Relaxed structures: Sr2NF

Films of Sr2NF with (001) faces were cut to different thicknesses. Each has the bulk's composition, and bare surfaces. The in-plane lattice was held at the bulk's, and all atoms relaxed.

Sr2NF (Fd-3m), relaxed in PBEsol:
{"group": "Fd-3m", "origin": 2, "cell": {"a": 10.566}, "sites": [["F", "16d", 0, 0, 0.5], ["N", "16c", 0, 0, 0], ["Sr", "32e", 0.0088, 0.0088, 0.2412]]}

Sr2NF (Fd-3m), relaxed in r2SCAN+D4:
{"group": "Fd-3m", "origin": 2, "cell": {"a": 10.615}, "sites": [["F", "16d", 0, 0, 0.5], ["N", "16c", 0, 0, 0], ["Sr", "32e", 0.0088, 0.0088, 0.2412]]}

The (001) surface of Sr2NF (Fd-3m), 5.3 Å film, relaxed in HSE06:
16
Lattice="7.5382 0 0 0 7.5382 0 0 0 15.8286" pbc="T T F"
Sr 0 2.086 6.631
Sr 3.769 2.088 6.589
Sr 3.769 5.45 6.589
Sr 0 5.452 6.631
F 2.044 0 6.719
F 5.494 0 6.719
N 1.941 3.769 6.764
N 5.597 3.769 6.764
F 3.769 1.725 9.11
N 0 1.828 9.064
N 0 5.71 9.064
F 3.769 5.813 9.11
Sr 1.681 0 9.239
Sr 5.857 0 9.239
Sr 1.683 3.769 9.198
Sr 5.855 3.769 9.198

The (001) surface of Sr2NF (Fd-3m), 5.3 Å film, relaxed in PBEsol:
16
Lattice="7.4716 0 0 0 7.4716 0 0 0 15.8286" pbc="T T F"
Sr 0 2.054 6.634
Sr 3.736 2.056 6.6
Sr 0 5.418 6.634
Sr 3.736 5.415 6.6
F 2.016 0 6.743
F 5.455 0 6.743
N 1.923 3.736 6.785
N 5.548 3.736 6.785
N 0 1.812 9.044
N 0 5.659 9.044
F 3.736 1.72 9.086
F 3.736 5.752 9.086
Sr 1.68 0 9.228
Sr 5.792 0 9.228
Sr 1.682 3.736 9.195
Sr 5.79 3.736 9.195

The (001) surface of Sr2NF (Fd-3m), 5.3 Å film, relaxed in r2SCAN:
16
Lattice="7.5267 0 0 0 7.5267 0 0 0 15.8286" pbc="T T F"
Sr 0 2.067 6.626
Sr 3.763 2.071 6.577
Sr 0 5.46 6.626
Sr 3.763 5.456 6.577
F 2.033 0 6.739
F 5.493 0 6.739
N 1.937 3.763 6.764
N 5.59 3.763 6.764
F 3.763 1.73 9.09
N 0 1.827 9.065
N 0 5.7 9.065
F 3.763 5.797 9.09
Sr 1.697 3.763 9.202
Sr 5.83 3.763 9.202
Sr 1.693 0 9.252
Sr 5.834 0 9.252

The (001) surface of Sr2NF (Fd-3m), 5.3 Å film, relaxed in r2SCAN+D4:
16
Lattice="7.5063 0 0 0 7.5063 0 0 0 15.8286" pbc="T T F"
Sr 0 2.057 6.628
Sr 3.753 2.063 6.573
Sr 0 5.449 6.628
Sr 3.753 5.443 6.573
F 2.024 0 6.74
F 5.483 0 6.74
N 1.932 3.753 6.764
N 5.575 3.753 6.764
F 3.753 1.729 9.089
N 0 1.822 9.065
N 0 5.685 9.065
F 3.753 5.777 9.089
Sr 1.696 3.753 9.201
Sr 5.81 3.753 9.201
Sr 1.69 0 9.256
Sr 5.816 0 9.256

The (001) surface of Sr2NF (Fd-3m), 7.9 Å film, relaxed in HSE06:
24
Lattice="7.5382 0 0 0 7.5382 0 0 0 18.47" pbc="T T F"
Sr 3.769 2.1 6.528
Sr 3.769 5.439 6.528
F 2.068 0 6.655
F 5.47 0 6.655
Sr 0 2.091 6.688
N 1.939 3.769 6.725
N 5.599 3.769 6.725
Sr 0 5.447 6.688
N 0 1.885 9.235
F 3.769 1.885 9.235
Sr 1.747 3.769 9.209
Sr 5.792 3.769 9.209
N 0 5.654 9.235
F 3.769 5.654 9.235
Sr 1.747 0 9.261
Sr 5.792 0 9.261
N 1.939 0 11.745
N 5.599 0 11.745
Sr 0 1.678 11.782
F 2.068 3.769 11.815
F 5.47 3.769 11.815
Sr 0 5.86 11.782
Sr 3.769 1.67 11.942
Sr 3.769 5.869 11.942

The (001) surface of Sr2NF (Fd-3m), 7.9 Å film, relaxed in PBEsol:
24
Lattice="7.4716 0 0 0 7.4716 0 0 0 18.47" pbc="T T F"
Sr 3.736 2.067 6.555
Sr 3.736 5.405 6.555
F 2.037 0 6.671
F 5.435 0 6.671
Sr 0 2.058 6.703
Sr 0 5.414 6.703
N 1.921 3.736 6.761
N 5.551 3.736 6.761
N 0 1.868 9.235
F 3.736 1.868 9.235
Sr 1.744 3.736 9.219
Sr 5.728 3.736 9.219
N 0 5.604 9.235
F 3.736 5.604 9.235
Sr 1.744 0 9.251
Sr 5.728 0 9.251
N 1.921 0 11.71
N 5.551 0 11.71
Sr 0 1.678 11.767
F 2.037 3.736 11.799
F 5.435 3.736 11.799
Sr 0 5.793 11.767
Sr 3.736 1.669 11.915
Sr 3.736 5.802 11.915

The (001) surface of Sr2NF (Fd-3m), 7.9 Å film, relaxed in r2SCAN:
24
Lattice="7.5267 0 0 0 7.5267 0 0 0 18.47" pbc="T T F"
Sr 3.763 2.082 6.525
Sr 3.763 5.445 6.525
F 2.056 0 6.666
F 5.471 0 6.666
Sr 0 2.072 6.681
N 1.936 3.763 6.729
N 5.591 3.763 6.729
Sr 0 5.455 6.681
N 0 1.882 9.235
F 3.763 1.882 9.235
Sr 1.756 3.763 9.212
Sr 5.77 3.763 9.212
N 0 5.645 9.235
F 3.763 5.645 9.235
Sr 1.756 0 9.258
Sr 5.77 0 9.258
N 1.936 0 11.741
N 5.591 0 11.741
Sr 0 1.691 11.789
F 2.056 3.763 11.804
F 5.471 3.763 11.804
Sr 0 5.836 11.789
Sr 3.763 1.682 11.945
Sr 3.763 5.845 11.945

The (001) surface of Sr2NF (Fd-3m), 7.9 Å film, relaxed in r2SCAN+D4:
24
Lattice="7.5063 0 0 0 7.5063 0 0 0 18.47" pbc="T T F"
Sr 3.753 2.074 6.524
Sr 3.753 5.433 6.524
F 2.044 0 6.667
F 5.462 0 6.667
Sr 0 2.062 6.683
N 1.931 3.753 6.732
N 5.575 3.753 6.732
Sr 0 5.444 6.683
N 0 1.877 9.235
F 3.753 1.877 9.235
Sr 1.754 3.753 9.211
Sr 5.752 3.753 9.211
N 0 5.63 9.235
F 3.753 5.63 9.235
Sr 1.754 0 9.259
Sr 5.752 0 9.259
N 1.931 0 11.738
N 5.575 0 11.738
Sr 0 1.691 11.787
F 2.044 3.753 11.803
F 5.462 3.753 11.803
Sr 0 5.815 11.787
Sr 3.753 1.679 11.946
Sr 3.753 5.827 11.946

The (001) surface of Sr2NF (Fd-3m), 10.6 Å film, relaxed in HSE06:
32
Lattice="7.5382 0 0 0 7.5382 0 0 0 21.1115" pbc="T T F"
Sr 3.769 2.094 6.529
Sr 3.769 5.444 6.529
F 2.061 0 6.677
F 5.477 0 6.677
Sr 0 2.08 6.668
N 1.936 3.769 6.717
N 5.602 3.769 6.717
Sr 0 5.458 6.668
N 0 1.88 9.204
F 3.769 1.877 9.172
Sr 1.733 3.769 9.173
Sr 5.806 3.769 9.173
N 0 5.659 9.204
F 3.769 5.661 9.172
Sr 1.731 0 9.301
Sr 5.807 0 9.301
Sr 0 1.731 11.811
Sr 0 5.807 11.811
N 1.88 0 11.907
N 5.659 0 11.907
Sr 3.769 1.733 11.938
F 1.877 3.769 11.939
F 5.661 3.769 11.939
Sr 3.769 5.806 11.938
Sr 2.08 0 14.443
Sr 5.458 0 14.443
N 3.769 1.936 14.394
F 0 2.061 14.434
F 0 5.477 14.434
N 3.769 5.602 14.394
Sr 2.094 3.769 14.583
Sr 5.444 3.769 14.583

The (001) surface of Sr2NF (Fd-3m), 10.6 Å film, relaxed in PBEsol:
32
Lattice="7.4716 0 0 0 7.4716 0 0 0 21.1115" pbc="T T F"
Sr 3.736 2.061 6.568
Sr 3.736 5.411 6.568
F 2.026 0 6.71
F 5.445 0 6.71
Sr 0 2.047 6.697
Sr 0 5.424 6.697
N 1.917 3.736 6.766
N 5.555 3.736 6.766
F 3.736 1.85 9.159
N 0 1.863 9.216
Sr 1.731 3.736 9.196
Sr 5.741 3.736 9.196
N 0 5.608 9.216
F 3.736 5.622 9.159
Sr 1.729 0 9.304
Sr 5.743 0 9.304
Sr 0 1.729 11.807
Sr 0 5.743 11.807
N 1.863 0 11.895
N 5.608 0 11.895
Sr 3.736 1.731 11.915
Sr 3.736 5.741 11.915
F 1.85 3.736 11.952
F 5.622 3.736 11.952
N 3.736 1.917 14.345
N 3.736 5.555 14.345
Sr 2.047 0 14.414
Sr 5.424 0 14.414
F 0 2.026 14.402
F 0 5.445 14.402
Sr 2.061 3.736 14.544
Sr 5.411 3.736 14.544

The (001) surface of Sr2NF (Fd-3m), 10.6 Å film, relaxed in r2SCAN:
32
Lattice="7.5267 0 0 0 7.5267 0 0 0 21.1115" pbc="T T F"
Sr 3.763 2.076 6.527
Sr 3.763 5.45 6.527
F 2.049 0 6.69
F 5.478 0 6.69
Sr 0 2.062 6.665
N 1.933 3.763 6.726
N 5.594 3.763 6.726
Sr 0 5.464 6.665
N 0 1.879 9.206
F 3.763 1.869 9.162
Sr 1.744 3.763 9.181
Sr 5.783 3.763 9.181
N 0 5.648 9.206
F 3.763 5.658 9.162
Sr 1.742 0 9.298
Sr 5.785 0 9.298
Sr 0 1.742 11.813
Sr 0 5.785 11.813
N 1.879 0 11.905
N 5.648 0 11.905
Sr 3.763 1.744 11.93
F 1.869 3.763 11.95
F 5.658 3.763 11.95
Sr 3.763 5.783 11.93
Sr 2.062 0 14.446
Sr 5.464 0 14.446
N 3.763 1.933 14.386
F 0 2.049 14.422
F 0 5.478 14.422
N 3.763 5.594 14.386
Sr 2.076 3.763 14.584
Sr 5.45 3.763 14.584

The (001) surface of Sr2NF (Fd-3m), 10.6 Å film, relaxed in r2SCAN+D4:
32
Lattice="7.5063 0 0 0 7.5063 0 0 0 21.1115" pbc="T T F"
Sr 3.753 2.069 6.529
Sr 3.753 5.438 6.529
F 2.038 0 6.695
F 5.468 0 6.695
Sr 0 2.053 6.67
N 1.928 3.753 6.732
N 5.579 3.753 6.732
Sr 0 5.453 6.67
N 0 1.874 9.209
F 3.753 1.863 9.165
Sr 1.742 3.753 9.184
Sr 5.765 3.753 9.184
N 0 5.632 9.209
F 3.753 5.644 9.165
Sr 1.74 0 9.301
Sr 5.767 0 9.301
Sr 0 1.74 11.811
Sr 0 5.767 11.811
N 1.874 0 11.902
N 5.632 0 11.902
Sr 3.753 1.742 11.927
F 1.863 3.753 11.947
F 5.644 3.753 11.947
Sr 3.753 5.765 11.927
Sr 2.053 0 14.442
Sr 5.453 0 14.442
N 3.753 1.928 14.38
F 0 2.038 14.417
F 0 5.468 14.417
N 3.753 5.579 14.38
Sr 2.069 3.753 14.582
Sr 5.438 3.753 14.582

The (001) surface of Sr2NF (Fd-3m), 13.2 Å film, relaxed in HSE06:
40
Lattice="7.5382 0 0 0 7.5382 0 0 0 23.7529" pbc="T T F"
Sr 3.769 2.095 6.51
Sr 3.769 5.443 6.51
F 2.063 0 6.656
F 5.475 0 6.656
Sr 0 2.081 6.656
N 1.936 3.769 6.701
N 5.602 3.769 6.701
Sr 0 5.457 6.656
N 0 1.876 9.195
F 3.769 1.879 9.162
Sr 1.74 3.769 9.161
Sr 5.798 3.769 9.161
N 0 5.662 9.195
F 3.769 5.659 9.162
Sr 1.747 0 9.279
Sr 5.792 0 9.279
Sr 0 1.719 11.759
Sr 0 5.819 11.759
N 1.885 0 11.876
N 5.654 0 11.876
F 1.885 3.769 11.876
F 5.654 3.769 11.876
Sr 3.769 1.719 11.994
Sr 3.769 5.819 11.994
Sr 2.023 0 14.474
Sr 5.516 0 14.474
F 0 1.879 14.591
N 3.769 1.876 14.558
Sr 2.029 3.769 14.591
Sr 5.51 3.769 14.591
F 0 5.659 14.591
N 3.769 5.662 14.558
F 1.706 0 17.096
F 5.832 0 17.096
Sr 3.769 2.081 17.097
N 1.833 3.769 17.052
N 5.705 3.769 17.052
Sr 3.769 5.457 17.097
Sr 0 2.095 17.243
Sr 0 5.443 17.243

The (001) surface of Sr2NF (Fd-3m), 13.2 Å film, relaxed in PBEsol:
40
Lattice="7.4716 0 0 0 7.4716 0 0 0 23.7529" pbc="T T F"
Sr 3.736 2.062 6.556
Sr 3.736 5.409 6.556
F 2.028 0 6.698
F 5.444 0 6.698
Sr 0 2.048 6.693
Sr 0 5.424 6.693
N 1.917 3.736 6.756
N 5.555 3.736 6.756
N 0 1.858 9.219
F 3.736 1.853 9.164
Sr 1.739 3.736 9.193
Sr 5.732 3.736 9.193
N 0 5.613 9.219
F 3.736 5.618 9.164
Sr 1.744 0 9.293
Sr 5.727 0 9.293
Sr 0 1.718 11.766
Sr 0 5.754 11.766
N 1.868 0 11.876
N 5.604 0 11.876
F 1.868 3.736 11.876
F 5.604 3.736 11.876
Sr 3.736 1.718 11.987
Sr 3.736 5.754 11.987
Sr 1.992 0 14.46
Sr 5.48 0 14.46
N 3.736 1.858 14.534
N 3.736 5.613 14.534
F 0 1.853 14.588
Sr 1.996 3.736 14.56
Sr 5.475 3.736 14.56
F 0 5.618 14.588
N 1.819 3.736 16.997
N 5.653 3.736 16.997
F 1.708 0 17.054
F 5.764 0 17.054
Sr 3.736 2.048 17.06
Sr 3.736 5.424 17.06
Sr 0 2.062 17.197
Sr 0 5.409 17.197

The (001) surface of Sr2NF (Fd-3m), 13.2 Å film, relaxed in r2SCAN:
40
Lattice="7.5267 0 0 0 7.5267 0 0 0 23.7529" pbc="T T F"
Sr 3.763 2.077 6.51
Sr 3.763 5.449 6.51
F 2.051 0 6.672
F 5.476 0 6.672
Sr 0 2.063 6.654
N 1.932 3.763 6.71
N 5.594 3.763 6.71
Sr 0 5.464 6.654
N 0 1.874 9.2
F 3.763 1.872 9.156
Sr 1.751 3.763 9.17
Sr 5.775 3.763 9.17
N 0 5.652 9.2
F 3.763 5.655 9.156
Sr 1.756 0 9.279
Sr 5.771 0 9.279
Sr 0 1.731 11.767
Sr 0 5.796 11.767
N 1.882 0 11.876
N 5.645 0 11.876
F 1.882 3.763 11.876
F 5.645 3.763 11.876
Sr 3.763 1.731 11.986
Sr 3.763 5.796 11.986
Sr 2.008 0 14.474
Sr 5.519 0 14.474
F 0 1.872 14.597
N 3.763 1.874 14.553
Sr 2.012 3.763 14.583
Sr 5.515 3.763 14.583
F 0 5.655 14.597
N 3.763 5.652 14.553
N 1.831 3.763 17.043
N 5.696 3.763 17.043
F 1.713 0 17.081
F 5.814 0 17.081
Sr 3.763 2.063 17.099
Sr 3.763 5.464 17.099
Sr 0 2.077 17.242
Sr 0 5.449 17.242

The (001) surface of Sr2NF (Fd-3m), 13.2 Å film, relaxed in r2SCAN+D4:
40
Lattice="7.5063 0 0 0 7.5063 0 0 0 23.7529" pbc="T T F"
Sr 3.753 2.07 6.516
Sr 3.753 5.437 6.516
F 2.039 0 6.679
F 5.467 0 6.679
Sr 0 2.054 6.663
N 1.928 3.753 6.72
N 5.579 3.753 6.72
Sr 0 5.452 6.663
N 0 1.87 9.207
F 3.753 1.866 9.164
Sr 1.749 3.753 9.177
Sr 5.757 3.753 9.177
N 0 5.636 9.207
F 3.753 5.64 9.164
Sr 1.753 0 9.285
Sr 5.754 0 9.285
Sr 0 1.729 11.77
Sr 0 5.778 11.77
N 1.877 0 11.876
N 5.63 0 11.876
F 1.877 3.753 11.876
F 5.63 3.753 11.876
Sr 3.753 1.729 11.983
Sr 3.753 5.778 11.983
Sr 2.001 0 14.468
Sr 5.506 0 14.468
N 3.753 1.87 14.545
N 3.753 5.636 14.545
F 0 1.866 14.589
Sr 2.004 3.753 14.576
Sr 5.502 3.753 14.576
F 0 5.64 14.589
N 1.826 3.753 17.033
N 5.681 3.753 17.033
F 1.714 0 17.074
F 5.792 0 17.074
Sr 3.753 2.054 17.09
Sr 3.753 5.452 17.09
Sr 0 2.07 17.237
Sr 0 5.437 17.237
